Relaxed structures: RbGdTe4

Films of RbGdTe4 with (100) faces were cut to different thicknesses. Each has the bulk's composition, and bare surfaces. The in-plane lattice was held at the bulk's, and all atoms relaxed.

RbGdTe4 (P4/nbm), spin-polarized, relaxed in PBEsol:
{"group": "P4/nbm", "origin": 2, "cell": {"a": 6.759, "c": 9.085}, "sites": [["Gd", "2b", 0.25, 0.25, 0.5], ["Rb", "2a", 0.25, 0.25, 0], ["Te", "8m", 0.103, 0.603, 0.2971]]}

The (100) surface of RbGdTe4 (P4/nbm), 6.8 Å film, spin-polarized, relaxed in PBEsol:
12
Lattice="6.7594 0 0 0 9.0853 0 0 0 18.3665" pbc="T T F"
Te 4.626 2.871 6.403
Te 2.133 6.214 6.403
Rb 0 0 7.378
Gd 0 4.543 7.801
Te 2.592 2.621 8.296
Te 4.167 6.464 8.296
Te 5.972 2.621 10.07
Te 0.787 6.464 10.07
Gd 3.38 4.543 10.565
Rb 3.38 0 10.988
Te 1.246 2.871 11.963
Te 5.513 6.214 11.963

The (100) surface of RbGdTe4 (P4/nbm), 10.1 Å film, spin-polarized, relaxed in PBEsol:
18
Lattice="6.7594 0 0 0 9.0853 0 0 0 21.7456" pbc="T T F"
Te 4.512 2.817 6.497
Te 2.248 6.268 6.497
Rb 0 0 7.338
Gd 0 4.543 7.688
Te 2.449 2.703 8.388
Te 4.311 6.382 8.388
Te 5.802 2.641 9.849
Te 0.957 6.445 9.849
Rb 3.38 0 10.873
Gd 3.38 4.543 10.873
Te 0.957 2.641 11.897
Te 5.802 6.445 11.897
Te 4.311 2.703 13.358
Te 2.449 6.382 13.358
Gd 0 4.543 14.058
Rb 0 0 14.408
Te 2.248 2.817 15.249
Te 4.512 6.268 15.249

The (100) surface of RbGdTe4 (P4/nbm), 13.5 Å film, spin-polarized, relaxed in PBEsol:
24
Lattice="6.7594 0 0 0 9.0853 0 0 0 25.1248" pbc="T T F"
Te 4.548 2.799 6.531
Te 2.211 6.287 6.531
Rb 0 0 7.326
Gd 0 4.543 7.721
Te 2.432 2.677 8.358
Te 4.327 6.409 8.358
Te 5.881 2.622 9.896
Te 0.879 6.463 9.896
Rb 3.38 0 10.839
Gd 3.38 4.543 10.785
Te 1.046 2.74 11.945
Te 5.714 6.346 11.945
Te 4.425 2.74 13.179
Te 2.334 6.346 13.179
Rb 0 0 14.286
Gd 0 4.543 14.339
Te 2.501 2.622 15.229
Te 4.258 6.463 15.229
Te 5.812 2.677 16.767
Te 0.948 6.409 16.767
Gd 3.38 4.543 17.404
Rb 3.38 0 17.798
Te 1.168 2.799 18.593
Te 5.591 6.287 18.593
